Relaxed structures: Si4CGe3

In Si4CGe3, one C atom in 4 was replaced by B or N. All runs used one cell of 32 atoms, in which the atoms and the lattice relaxed.

Si4CGe3 (P1), relaxed in LDA:
32
Lattice="6.0962 -5.5039 -0.0063 4.9818 1.8352 6.283 -1.1123 -7.3356 6.2857" pbc="T T T"
Si 6.204 -5.504 0.279
C 0.544 -1.834 1.198
Si 2.41 -1.833 1.524
Ge 3.304 -3.668 2.631
Si 5.663 -7.337 2.858
Si 5.663 -3.669 2.859
Ge 6.104 -9.172 4.309
Ge 6.103 -5.503 4.31
Ge 6.103 -1.835 4.311
Si 2.332 -7.337 4.714
Si 8.427 -5.503 4.71
Si 2.331 -3.668 4.715
Ge 2.795 -9.172 6.027
Ge 2.794 -5.503 6.028
Ge 8.889 -3.67 6.024
Ge 2.794 -1.835 6.029
Si 5.092 -9.171 6.565
Si 5.091 -5.502 6.566
Si 5.091 -1.833 6.567
C 5.527 -11.005 7.478
C 5.526 -7.336 7.479
C 5.526 -3.668 7.48
Si 7.393 -7.335 7.806
Si 1.298 -5.5 7.811
Si 7.393 -3.666 7.806
Ge 8.287 -9.17 8.912
Ge 2.192 -7.335 8.917
Ge 8.287 -5.501 8.913
Si 4.55 -7.336 9.146
Si 4.549 -3.667 9.147
Ge 4.99 -5.502 10.597
Si 7.314 -9.17 10.996

Si4CGe3 (P1), relaxed in r2SCAN:
32
Lattice="6.1442 -5.5623 -0.002 5.0253 1.8544 6.3528 -1.1181 -7.4152 6.3532" pbc="T T T"
Si 6.245 -5.562 0.267
C 0.556 -1.854 1.221
Si 2.444 -1.854 1.549
Ge 3.325 -3.708 2.669
Si 5.707 -7.416 2.901
Si 5.707 -3.708 2.902
Ge 6.161 -9.27 4.352
Ge 6.16 -5.562 4.352
Ge 6.16 -1.854 4.352
Si 2.351 -7.415 4.771
Si 8.495 -5.561 4.769
Si 2.351 -3.707 4.771
Ge 2.811 -9.269 6.085
Ge 2.81 -5.561 6.085
Ge 8.954 -3.708 6.084
Ge 2.81 -1.853 6.085
Si 5.127 -9.269 6.62
Si 5.127 -5.561 6.621
Si 5.126 -1.853 6.621
C 5.582 -11.124 7.573
C 5.582 -7.416 7.573
C 5.582 -3.708 7.574
Si 7.47 -7.416 7.901
Si 1.326 -5.561 7.903
Si 7.469 -3.708 7.902
Ge 8.351 -9.27 9.021
Ge 2.207 -7.416 9.022
Ge 8.351 -5.562 9.021
Si 4.588 -7.415 9.255
Si 4.588 -3.707 9.256
Ge 5.042 -5.561 10.706
Si 7.376 -9.269 11.123

B substituting for C in Si4CGe3 (P1), 1 in 4, relaxed in LDA:
32
Lattice="6.1449 -5.4428 0.0213 5.0498 1.8144 6.3592 -1.0996 -7.2619 6.3425" pbc="T T T"
Si 6.26 -5.441 0.31
C 0.564 -1.806 1.219
Si 2.441 -1.804 1.533
Ge 3.343 -3.626 2.678
Si 5.725 -7.24 2.914
Si 5.713 -3.63 2.89
Ge 6.138 -9.085 4.369
Ge 6.142 -5.417 4.392
Ge 6.161 -1.828 4.396
Si 2.313 -3.61 4.748
Si 2.378 -7.265 4.769
Si 8.458 -5.445 4.796
Ge 2.845 -9.111 6.088
Ge 2.835 -5.413 6.089
Ge 8.998 -3.624 6.12
Ge 2.875 -1.815 6.108
Si 5.146 -9.137 6.632
Si 5.138 -5.386 6.635
Si 5.175 -1.817 6.643
C 5.598 -10.923 7.568
B 5.594 -7.263 7.555
C 5.609 -3.603 7.563
Si 7.534 -7.264 7.916
Si 1.331 -5.453 7.876
Si 7.482 -3.632 7.898
Ge 8.437 -9.091 9.036
Ge 8.427 -5.437 9.041
Ge 2.236 -7.256 9.054
Si 4.648 -3.65 9.242
Si 4.595 -7.259 9.304
Ge 5.099 -5.45 10.757
Si 7.382 -9.091 11.091

B substituting for C in Si4CGe3 (P1), 1 in 4, relaxed in r2SCAN:
32
Lattice="6.1935 -5.5073 0.0195 5.0883 1.8366 6.4159 -1.1108 -7.3485 6.4007" pbc="T T T"
Si 6.305 -5.501 0.301
C 0.573 -1.829 1.239
Si 2.468 -1.827 1.55
Ge 3.365 -3.67 2.706
Si 5.767 -7.327 2.947
Si 5.756 -3.673 2.922
Ge 6.193 -9.194 4.403
Ge 6.197 -5.482 4.425
Ge 6.214 -1.848 4.43
Si 2.386 -7.35 4.812
Si 8.524 -5.508 4.838
Si 2.331 -3.656 4.794
Ge 2.86 -9.215 6.134
Ge 2.851 -5.481 6.135
Ge 9.061 -3.667 6.164
Ge 2.891 -1.837 6.151
Si 5.18 -9.237 6.679
Si 5.174 -5.456 6.682
Si 5.209 -1.843 6.691
C 5.644 -11.049 7.643
B 5.643 -7.35 7.633
C 5.656 -3.649 7.638
Si 1.349 -5.516 7.949
Si 7.605 -7.349 7.986
Si 7.548 -3.675 7.97
Ge 8.494 -9.197 9.123
Ge 2.245 -7.343 9.138
Ge 8.486 -5.502 9.128
Si 4.677 -3.692 9.331
Si 4.622 -7.346 9.395
Ge 5.133 -5.515 10.848
Si 7.435 -9.195 11.196

N substituting for C in Si4CGe3 (P1), 1 in 4, relaxed in LDA:
32
Lattice="6.0418 -5.5943 -0.0515 4.9518 1.9333 6.2558 -1.1185 -7.4223 6.1798" pbc="T T T"
Si 0.106 -0.148 0.317
C 0.537 -1.927 1.195
Si 2.419 -1.881 1.463
Ge 3.287 -3.724 2.575
Si 5.627 -7.467 2.846
Si 5.628 -3.775 2.81
Ge 5.98 -9.386 4.238
Ge 6.045 -1.8 4.152
Ge 6.062 -5.571 4.285
Si 2.34 -7.438 4.641
Si 8.389 -5.56 4.587
Si 2.267 -3.714 4.643
Ge 2.824 -9.357 5.871
Ge 2.792 -5.555 5.938
Ge 8.822 -3.715 5.916
Ge 2.714 -1.832 5.944
Si 5.102 -9.709 6.517
Si 5.068 -5.299 6.548
Si 5.03 -1.768 6.494
C 5.446 -11.46 7.327
C 5.469 -3.542 7.372
N 5.553 -6.659 7.597
Si 7.229 -7.256 7.667
Si 1.25 -5.589 7.694
Si 7.336 -3.625 7.716
Ge 8.086 -9.22 8.689
Ge 2.219 -7.423 8.728
Ge 8.256 -5.495 8.8
Si 4.562 -7.246 8.976
Si 4.454 -3.628 9.022
Ge 4.936 -5.496 10.527
Si 7.222 -9.262 10.826

N substituting for C in Si4CGe3 (P1), 1 in 4, relaxed in r2SCAN:
32
Lattice="6.0789 -5.6553 -0.0648 4.9847 1.9713 6.3222 -1.1436 -7.5088 6.241" pbc="T T T"
Si 0.103 -0.149 0.308
C 0.542 -1.941 1.216
Si 2.441 -1.891 1.503
Ge 3.289 -3.761 2.612
Si 5.652 -3.806 2.831
Si 5.657 -7.539 2.872
Ge 6.037 -9.494 4.237
Ge 6.086 -1.81 4.178
Ge 6.106 -5.623 4.313
Si 8.444 -5.606 4.633
Si 2.344 -7.508 4.692
Si 2.294 -3.751 4.709
Ge 2.767 -9.46 5.915
Ge 2.802 -5.615 6
Ge 8.869 -3.74 5.966
Ge 2.718 -1.833 6.002
Si 5.052 -9.899 6.454
Si 5.054 -1.788 6.546
Si 5.102 -5.381 6.611
C 5.459 -11.571 7.381
C 5.506 -3.594 7.448
N 5.591 -6.753 7.674
Si 7.301 -7.297 7.763
Si 1.252 -5.634 7.769
Si 7.394 -3.648 7.797
Ge 8.112 -9.307 8.776
Ge 2.206 -7.483 8.829
Ge 8.302 -5.522 8.91
Si 4.579 -7.302 9.076
Si 4.474 -3.661 9.111
Ge 4.959 -5.54 10.631
Si 7.253 -9.362 10.926
